Relaxed structures: ZnSiO3

One point defect at a time was put into ZnSiO3: Zn vacancy; Si vacancy; H interstitial. The perfect cell has 30 atoms. Its lattice was held, and the atoms relaxed.

A neutral Zn vacancy in ZnSiO3 (C2/m), 30-atom cell, spin-polarized, relaxed in PBE:
29
Lattice="5.4461 -4.2076 -0.9032 5.4461 4.2076 -0.9032 -2.1182 0 7.3302" pbc="T T T"
O 7.445 -1.371 -0.706
O 7.445 1.371 -0.706
Si 8.551 0 -0.19
O 1.987 0 0.171
Si 3.105 -1.389 0.668
Si 3.105 1.389 0.668
O 4.213 -2.785 1.044
O 4.225 0 0.995
O 4.213 2.785 1.044
O 7.907 0 1.46
Zn 5.948 -2.839 1.828
Zn 5.948 2.839 1.828
Zn 5.896 0 1.899
O 2.395 -1.373 2.25
O 2.395 1.373 2.25
O 6.367 -1.424 3.216
O 6.367 1.424 3.216
Zn 2.895 -2.621 3.662
Zn 2.895 2.621 3.662
O 0.653 0 4.099
O 4.654 0 4.452
O 4.532 -2.763 4.559
O 4.532 2.763 4.559
Si 5.695 -1.38 4.845
Si 5.695 1.38 4.845
O 6.852 0 5.372
Si 0.19 0 5.733
O 1.319 -1.405 6.229
O 1.319 1.405 6.229

A neutral Si vacancy in ZnSiO3 (C2/m), 30-atom cell, spin-polarized, relaxed in PBE:
29
Lattice="5.4461 -4.2076 -0.9032 5.4461 4.2076 -0.9032 -2.1182 0 7.3302" pbc="T T T"
O 7.394 -1.221 -0.704
O 7.448 1.403 -0.707
Si 8.584 0.026 -0.22
O 1.948 -0.181 0.199
Si 3.137 -1.429 0.683
O 4.223 -2.805 0.982
O 4.253 -0.23 1.233
O 4.253 3.035 1.233
O 7.887 0.092 1.442
Zn 6.02 -0.064 1.714
Zn 6.02 2.87 1.714
Zn 5.753 -2.805 2.046
O 2.441 -1.495 2.345
O 2.153 1.403 2.421
Zn 3.333 0.056 3.095
Zn 3.333 2.75 3.095
O 6.226 1.403 3.191
O 6.193 -1.375 3.266
Zn 2.736 -2.805 3.939
O 0.747 -0.028 4.169
O 4.462 -2.805 4.649
O 4.522 0.013 4.564
O 4.522 2.792 4.564
Si 5.643 -1.417 4.913
Si 5.668 1.403 4.856
O 6.796 0.017 5.319
Si 0.197 0.015 5.816
O 1.279 1.403 6.129
O 1.35 -1.419 6.222

A neutral H interstitial in ZnSiO3 (C2/m), 30-atom cell, relaxed in PBE:
31
Lattice="5.4461 -4.2076 -0.9032 5.4461 4.2076 -0.9032 -2.1182 0 7.3302" pbc="T T T"
O 7.367 -1.419 -0.684
O 7.434 1.403 -0.659
Si 8.431 -0.077 -0.196
H 4.741 -2.805 -0.019
O 1.921 0.017 0.219
Si 2.985 -1.326 0.707
Si 3.081 1.403 0.725
O 4.342 -2.805 0.886
O 4.164 0.004 1.022
O 4.164 2.801 1.022
O 7.908 0.033 1.425
Zn 5.886 0.007 1.861
Zn 5.886 2.798 1.861
Zn 5.956 -2.805 2.013
O 2.462 -1.435 2.328
O 2.439 1.403 2.345
O 6.354 -1.364 3.274
O 6.312 1.403 3.265
Zn 2.874 -0.016 3.697
Zn 2.874 2.821 3.697
Zn 2.808 -2.805 3.779
O 0.908 -0.038 4.177
O 4.556 -2.805 4.513
O 4.55 -0.002 4.57
O 4.55 2.807 4.57
Si 5.657 -1.407 4.863
Si 5.634 1.403 4.871
O 6.756 0 5.397
Si 0.211 0.005 5.766
O 1.31 -1.402 6.3
O 1.299 1.403 6.281
